Relaxed structures: Sn5C3

The amount of Si in Sn5C3 was varied, by putting it in place of one C atom in cells of 32 and 16 atoms. In each cell the atoms and the lattice relaxed.

Si substituting for C in Sn5C3 (P-43m), 8.33% Si, relaxed in PBEsol (VASP):
{"group": "I-42m", "cell": {"a": 10.854, "c": 11.187}, "sites": [["C", "2b", 0, 0, 0.5], ["C", "4c", 0, 0.5, 0], ["C", "16j", 0.0001, 0.2569, 0.2606], ["Si", "2a", 0, 0, 0], ["Sn", "8i", 0.1138, 0.1138, 0.3673], ["Sn", "8i", 0.1227, 0.1227, 0.8322], ["Sn", "8i", 0.2429, 0.2429, 0.002], ["Sn", "16j", 0.1049, 0.3876, 0.1355]]}

Si substituting for C in Sn5C3 (P-43m), 16.7% Si, relaxed in PBEsol (VASP):
{"group": "I-4m2", "cell": {"a": 7.705, "c": 11.498}, "sites": [["C", "2b", 0, 0, 0.5], ["C", "8h", 0.2474, 0.2526, 0.25], ["Si", "2a", 0, 0, 0], ["Sn", "4f", 0, 0.5, 0.5111], ["Sn", "8i", 0, 0.2129, 0.6405], ["Sn", "8i", 0, 0.2471, 0.1511]]}
